Orthorhombic Sc6TeSe from first principles

This crystal was modelled from Sc3Se (Cmcm) by replacing 50% of the Se by Te in an ordered pattern.

Method
Our DFT code relaxed the cell in r2SCAN, with our DFT code's soft PAW datasets, plane waves to 500 eV, Gaussian smearing of 0.1 eV. A copy was also relaxed with the hybrid HSE06 (our DFT code), PBEsol (our DFT code) and the hybrid HISS+SOC (our DFT code).

Computing times, on virtual CPUs of a shared AMD EPYC server
Method | k-points | One run
r2SCAN (our DFT code) | 11×11×5 | 3.3 min on 1 CPU
PBEsol (our DFT code) | 11×11×5 | 2 min on 1 CPU
TM (VASP) | 11×11×5 | not given
LAK (VASP) | 11×11×5 | not given
HSE06 (our DFT code) | 9×9×4 | 1.9 min on 8 CPUs
HISS+SOC (our DFT code) | 9×9×4 | 8.6 min on 16 CPUs
One run is the wall time to compute the 8-atom cell from scratch, at fixed geometry with those k-points, plus any analysis of its bands, orbitals and charges, which differs between methods.

HSE06 tends to make a metal's bands too wide and its moments too large, so a GGA is often nearer to measurement. HISS+SOC tends to make a metal's bands too wide and its moments too large, so a GGA is often nearer to measurement. HISS is a doubly range-separated hybrid on PBE, with exact exchange only at middle range. The density of states is a broadened average over interpolated bands, and can be 20% or more from the value at the Fermi level itself.

Structure
{"space_group": "Amm2 (No. 38)", "abc_angstrom": [8.751, 3.685, 11.161], "angles": [90, 90, 90], "sites": [["Sc", "2b", 0.5, 0, 0.0544], ["Sc", "2a", 0, 0, 0.9358], ["Sc", "4c", 0.2818, 0, 0.3664], ["Sc", "4c", 0.2001, 0, 0.6383], ["Te", "2b", 0.5, 0, 0.7623], ["Se", "2a", 0, 0, 0.2382]]}

Properties
Property | r2SCAN | HSE06 | PBEsol | HISS+SOC
Formation energy (eV/atom) | −0.800 | −0.795 | −0.755 | n/a
Volume per atom (Å³) | 22.49 | 22.47 | 21.65 | 22.50
Bulk modulus (GPa) | 71 | 72 | 73 | n/a
Density of states within 0.4 eV of E_F (states/eV per atom) | 0.99 | 0.74 | 1.10 | 0.70
Shear modulus (GPa) | 40 | 37 | 41 | n/a
Debye temperature from elasticity (K) | 355 | 339 | 357 | n/a

It has no band gap in r2SCAN, and the states at the Fermi level are mainly Sc d. It has none in HSE06 or HISS+SOC either. The machine-learned potential SevenNet-l3i5 disagrees on the shear modulus, giving 20 GPa.

Stability
At 0 K, PBEsol finds no imaginary vibration at the zone centre. Its r2SCAN energy of mixing from Sc3Se and Sc3Te in the Cmcm structure is +7 meV/atom.